Relaxed structures: CuHgSeBr

In CuHgSeBr, one Hg atom in 8 (site 2 of 2) was replaced by Ag, Cd or Bi. All runs used one cell of 32 atoms, in which the atoms and the lattice relaxed.

CuHgSeBr (Pmma), relaxed in r2SCAN+D3(BJ)-ATM+SOC:
{"group": "Pmma", "cell": {"a": 9.903, "b": 4.272, "c": 9.65}, "sites": [["Br", "2e", 0.25, 0, 0.0512], ["Br", "2e", 0.25, 0, 0.4867], ["Cu", "4i", 0.1095, 0, 0.2795], ["Hg", "2b", 0, 0.5, 0], ["Hg", "2f", 0.25, 0.5, 0.7147], ["Se", "4j", 0.0025, 0.5, 0.2589]]}

Ag substituting for Hg (site 2 of 2) in CuHgSeBr (Pmma), 1 in 8, relaxed in r2SCAN:
{"group": "Amm2", "cell": {"a": 10.523, "b": 8.295, "c": 19.188}, "sites": [["Ag", "2b", 0.5, 0, 0.4085], ["Br", "4d", 0, 0.2411, 0.9869], ["Br", "4d", 0, 0.2448, 0.7823], ["Br", "4e", 0.5, 0.2439, 0.0126], ["Br", "4e", 0.5, 0.2453, 0.7132], ["Cu", "8f", 0.1519, 0.2455, 0.3906], ["Cu", "8f", 0.347, 0.2496, 0.1071], ["Hg", "2a", 0, 0, 0.1152], ["Hg", "2a", 0, 0, 0.6024], ["Hg", "2b", 0.5, 0, 0.8869], ["Hg", "4c", 0.2436, 0, 0.7483], ["Hg", "4c", 0.259, 0, 0.2535], ["Se", "4c", 0.2391, 0, 0.6175], ["Se", "4c", 0.2398, 0, 0.1227], ["Se", "4c", 0.2589, 0, 0.8788], ["Se", "4c", 0.2648, 0, 0.3824]]}

Ag substituting for Hg (site 2 of 2) in CuHgSeBr (Pmma), 1 in 8, relaxed in PBEsol (doubtful: it relaxed to a cell whose proportions differ from the given one's by over 8%):
{"group": "Amm2", "cell": {"a": 9.979, "b": 8.201, "c": 19.69}, "sites": [["Ag", "2a", 0, 0, 0.9124], ["Br", "4d", 0, 0.2437, 0.5077], ["Br", "4d", 0, 0.2442, 0.2185], ["Br", "4e", 0.5, 0.2404, 0.4914], ["Br", "4e", 0.5, 0.2471, 0.2772], ["Cu", "8f", 0.1348, 0.2497, 0.6085], ["Cu", "8f", 0.3667, 0.2444, 0.8886], ["Hg", "2a", 0, 0, 0.389], ["Hg", "2b", 0.5, 0, 0.0981], ["Hg", "2b", 0.5, 0, 0.6129], ["Hg", "4c", 0.2392, 0, 0.754], ["Hg", "4c", 0.2581, 0, 0.2481], ["Se", "4c", 0.2426, 0, 0.8799], ["Se", "4c", 0.2491, 0, 0.6262], ["Se", "4c", 0.2507, 0, 0.1207], ["Se", "4c", 0.2522, 0, 0.3758]]}

Cd substituting for Hg (site 2 of 2) in CuHgSeBr (Pmma), 1 in 8, relaxed in r2SCAN:
{"group": "Amm2", "cell": {"a": 10.059, "b": 8.563, "c": 19.404}, "sites": [["Br", "4d", 0, 0.2397, 0.0094], ["Br", "4d", 0, 0.2476, 0.7239], ["Br", "4e", 0.5, 0.2432, 0.9917], ["Br", "4e", 0.5, 0.2449, 0.2794], ["Cd", "2b", 0.5, 0, 0.5783], ["Cu", "8f", 0.1441, 0.2487, 0.6111], ["Cu", "8f", 0.3533, 0.2499, 0.3885], ["Hg", "2a", 0, 0, 0.403], ["Hg", "2a", 0, 0, 0.8867], ["Hg", "2b", 0.5, 0, 0.1203], ["Hg", "4c", 0.2378, 0, 0.254], ["Hg", "4c", 0.2612, 0, 0.7463], ["Se", "4c", 0.2483, 0, 0.1246], ["Se", "4c", 0.2488, 0, 0.3834], ["Se", "4c", 0.2508, 0, 0.8761], ["Se", "4c", 0.2533, 0, 0.6179]]}

Cd substituting for Hg (site 2 of 2) in CuHgSeBr (Pmma), 1 in 8, relaxed in PBEsol:
{"group": "Amm2", "cell": {"a": 9.754, "b": 8.476, "c": 19.53}, "sites": [["Br", "4d", 0, 0.2399, 0.5064], ["Br", "4d", 0, 0.2439, 0.2229], ["Br", "4e", 0.5, 0.2383, 0.4924], ["Br", "4e", 0.5, 0.246, 0.7754], ["Cd", "2a", 0, 0, 0.9228], ["Cu", "8f", 0.1358, 0.2497, 0.112], ["Cu", "8f", 0.3643, 0.2484, 0.8884], ["Hg", "2a", 0, 0, 0.3808], ["Hg", "2b", 0.5, 0, 0.0929], ["Hg", "2b", 0.5, 0, 0.6117], ["Hg", "4c", 0.2371, 0, 0.7542], ["Hg", "4c", 0.2646, 0, 0.2454], ["Se", "4c", 0.2428, 0, 0.6254], ["Se", "4c", 0.2454, 0, 0.1174], ["Se", "4c", 0.2513, 0, 0.8816], ["Se", "4c", 0.258, 0, 0.3741]]}

Bi substituting for Hg (site 2 of 2) in CuHgSeBr (Pmma), 1 in 8, relaxed in r2SCAN:
{"group": "Amm2", "cell": {"a": 10.129, "b": 8.702, "c": 18.961}, "sites": [["Bi", "2b", 0.5, 0, 0.5413], ["Br", "4d", 0, 0.2182, 0.0095], ["Br", "4d", 0, 0.247, 0.7273], ["Br", "4e", 0.5, 0.1911, 0.9899], ["Br", "4e", 0.5, 0.2458, 0.2782], ["Cu", "8f", 0.142, 0.2464, 0.114], ["Cu", "8f", 0.3484, 0.2481, 0.886], ["Hg", "2a", 0, 0, 0.4167], ["Hg", "2a", 0, 0, 0.8758], ["Hg", "2b", 0.5, 0, 0.1347], ["Hg", "4c", 0.2357, 0, 0.2675], ["Hg", "4c", 0.2639, 0, 0.7353], ["Se", "4c", 0.2386, 0, 0.6045], ["Se", "4c", 0.248, 0, 0.1346], ["Se", "4c", 0.2491, 0, 0.868], ["Se", "4c", 0.2555, 0, 0.4008]]}

Bi substituting for Hg (site 2 of 2) in CuHgSeBr (Pmma), 1 in 8, relaxed in PBEsol:
{"group": "Amm2", "cell": {"a": 9.782, "b": 8.623, "c": 18.948}, "sites": [["Bi", "2b", 0.5, 0, 0.5305], ["Br", "4d", 0, 0.2157, 0.008], ["Br", "4d", 0, 0.2409, 0.7294], ["Br", "4e", 0.5, 0.1833, 0.9933], ["Br", "4e", 0.5, 0.2456, 0.2723], ["Cu", "8f", 0.1352, 0.248, 0.1151], ["Cu", "8f", 0.3637, 0.2478, 0.8849], ["Hg", "2a", 0, 0, 0.4198], ["Hg", "2a", 0, 0, 0.8761], ["Hg", "2b", 0.5, 0, 0.1377], ["Hg", "4c", 0.2321, 0, 0.2708], ["Hg", "4c", 0.2697, 0, 0.7335], ["Se", "4c", 0.2391, 0, 0.6032], ["Se", "4c", 0.2399, 0, 0.1377], ["Se", "4c", 0.2572, 0, 0.8661], ["Se", "4c", 0.2674, 0, 0.4036]]}
